Relaxed structures: SnGeSi2O8

In SnGeSi2O8, every Sn atom was replaced by Hf or Pb. Each began in the structure of SnGeSi2O8, and the atoms and the lattice relaxed within its symmetry.

SnGeSi2O8 (Immm), relaxed in r2SCAN (our DFT code):
{"group": "Immm", "cell": {"a": 5.725, "b": 6.131, "c": 6.296}, "sites": [["Ge", "2a", 0, 0, 0], ["O", "4i", 0, 0, 0.3174], ["O", "4j", 0, 0.5, 0.1791], ["O", "8n", 0.2342, 0.21, 0], ["Si", "4f", 0.2454, 0.5, 0], ["Sn", "2b", 0, 0.5, 0.5]]}

SnGeSi2O8 (Immm), relaxed in LDA (VASP):
{"group": "Immm", "cell": {"a": 5.741, "b": 6.119, "c": 6.269}, "sites": [["Ge", "2a", 0, 0, 0], ["O", "4i", 0, 0, 0.3175], ["O", "4j", 0, 0.5, 0.1785], ["O", "8n", 0.2351, 0.2114, 0], ["Si", "4f", 0.2458, 0.5, 0], ["Sn", "2b", 0, 0.5, 0.5]]}

SnGeSi2O8 (Immm), relaxed in MS2 (VASP):
{"group": "Immm", "cell": {"a": 5.725, "b": 6.13, "c": 6.304}, "sites": [["Ge", "2a", 0, 0, 0], ["O", "4i", 0, 0, 0.3183], ["O", "4j", 0, 0.5, 0.1789], ["O", "8n", 0.233, 0.2094, 0], ["Si", "4f", 0.2455, 0.5, 0], ["Sn", "2b", 0, 0.5, 0.5]]}

SnGeSi2O8 (Immm), relaxed in MS0 (VASP):
{"group": "Immm", "cell": {"a": 5.728, "b": 6.142, "c": 6.316}, "sites": [["Ge", "2a", 0, 0, 0], ["O", "4i", 0, 0, 0.3185], ["O", "4j", 0, 0.5, 0.1788], ["O", "8n", 0.2333, 0.2094, 0], ["Si", "4f", 0.2454, 0.5, 0], ["Sn", "2b", 0, 0.5, 0.5]]}

HfGeSi2O8 (Immm), relaxed in LDA (VASP):
{"group": "Immm", "cell": {"a": 5.742, "b": 6.14, "c": 6.308}, "sites": [["Ge", "2a", 0, 0, 0], ["Hf", "2b", 0, 0.5, 0.5], ["O", "4i", 0, 0, 0.3174], ["O", "4j", 0, 0.5, 0.1801], ["O", "8n", 0.235, 0.2129, 0], ["Si", "4f", 0.2425, 0.5, 0]]}

HfGeSi2O8 (Immm), relaxed in MS2 (VASP):
{"group": "Immm", "cell": {"a": 5.742, "b": 6.144, "c": 6.351}, "sites": [["Ge", "2a", 0, 0, 0], ["Hf", "2b", 0, 0.5, 0.5], ["O", "4i", 0, 0, 0.3186], ["O", "4j", 0, 0.5, 0.1799], ["O", "8n", 0.232, 0.2109, 0], ["Si", "4f", 0.2422, 0.5, 0]]}

HfGeSi2O8 (Immm), relaxed in MS0 (VASP):
{"group": "Immm", "cell": {"a": 5.745, "b": 6.156, "c": 6.36}, "sites": [["Ge", "2a", 0, 0, 0], ["Hf", "2b", 0, 0.5, 0.5], ["O", "4i", 0, 0, 0.3186], ["O", "4j", 0, 0.5, 0.1798], ["O", "8n", 0.2325, 0.2109, 0], ["Si", "4f", 0.2422, 0.5, 0]]}

PbGeSi2O8 (Immm), relaxed in PBEsol (our DFT code):
{"group": "Immm", "cell": {"a": 5.841, "b": 6.207, "c": 6.433}, "sites": [["Ge", "2a", 0, 0, 0], ["O", "4i", 0, 0, 0.3204], ["O", "4j", 0, 0.5, 0.1731], ["O", "8n", 0.2256, 0.2132, 0], ["Pb", "2b", 0, 0.5, 0.5], ["Si", "4f", 0.2447, 0.5, 0]]}

PbGeSi2O8 (Immm), relaxed in LDA (VASP):
{"group": "Immm", "cell": {"a": 5.853, "b": 6.179, "c": 6.396}, "sites": [["Ge", "2a", 0, 0, 0], ["O", "4i", 0, 0, 0.32], ["O", "4j", 0, 0.5, 0.1722], ["O", "8n", 0.225, 0.2151, 0], ["Pb", "2b", 0, 0.5, 0.5], ["Si", "4f", 0.2447, 0.5, 0]]}
